Relaxed structures: Ge3Si

One point defect at a time was put into Ge3Si: Si vacancy (site 2 of 3); Ge vacancy (site 8 of 9). The perfect cell has 48 atoms. Its lattice was held, and the atoms relaxed.

A neutral Si vacancy (site 2 of 3) in Ge3Si (P3m1), 48-atom cell, relaxed in PBEsol (GPAW):
{"group": "P3m1", "cell": {"a": 7.917, "c": 19.578}, "sites": [["Ge", "1a", 0, 0, 0.1426], ["Ge", "1a", 0, 0, 0.388], ["Ge", "1a", 0, 0, 0.6868], ["Ge", "1a", 0, 0, 0.8131], ["Ge", "1c", "2/3", "1/3", 0.1875], ["Ge", "1c", "2/3", "1/3", 0.3128], ["Ge", "1c", "2/3", "1/3", 0.5163], ["Ge", "1c", "2/3", "1/3", 0.6424], ["Ge", "1c", "2/3", "1/3", 0.8566], ["Ge", "3d", 0.0001, 0.5001, 0.8108], ["Ge", "3d", 0.0003, 0.5002, 0.3558], ["Ge", "3d", 0.0024, 0.5012, 0.1462], ["Ge", "3d", 0.0027, 0.5013, 0.6834], ["Ge", "3d", 0.1537, 0.3075, 0.5089], ["Ge", "3d", 0.1588, 0.3177, 0.3192], ["Ge", "3d", 0.1639, 0.3279, 0.1912], ["Ge", "3d", 0.1644, 0.3288, 0.6377], ["Ge", "3d", 0.1675, 0.3349, 0.8568], ["Si", "1a", 0, 0, 0.0187], ["Si", "1c", "2/3", "1/3", 0.9826], ["Si", "3d", 0.0009, 0.5005, 0.021], ["Si", "3d", 0.0023, 0.5012, 0.4788], ["Si", "3d", 0.1672, 0.3345, 0.9816]]}

A neutral Ge vacancy (site 8 of 9) in Ge3Si (P3m1), 48-atom cell, spin-polarized, relaxed in PBEsol (GPAW):
{"group": "P3m1", "cell": {"a": 7.917, "c": 19.578}, "sites": [["Ge", "1a", 0, 0, 0.3555], ["Ge", "1a", 0, 0, 0.6887], ["Ge", "1a", 0, 0, 0.815], ["Ge", "1c", "2/3", "1/3", 0.1821], ["Ge", "1c", "2/3", "1/3", 0.3083], ["Ge", "1c", "2/3", "1/3", 0.5171], ["Ge", "1c", "2/3", "1/3", 0.6455], ["Ge", "1c", "2/3", "1/3", 0.8603], ["Ge", "3d", 0.0005, 0.5003, 0.6902], ["Ge", "3d", 0.001, 0.5005, 0.8173], ["Ge", "3d", 0.0018, 0.5009, 0.3506], ["Ge", "3d", 0.0097, 0.5049, 0.1467], ["Ge", "3d", 0.1403, 0.2806, 0.1773], ["Ge", "3d", 0.1641, 0.3283, 0.3055], ["Ge", "3d", 0.165, 0.33, 0.8618], ["Ge", "3d", 0.1672, 0.3345, 0.6449], ["Ge", "3d", 0.1675, 0.3349, 0.5179], ["Si", "1a", 0, 0, 0.0294], ["Si", "1a", 0, 0, 0.4787], ["Si", "1c", "2/3", "1/3", 0.9842], ["Si", "3d", 0.0002, 0.5001, 0.4756], ["Si", "3d", 0.1653, 0.3306, 0.9873], ["Si", "3d", 0.5006, 0.0011, 0.0226]]}
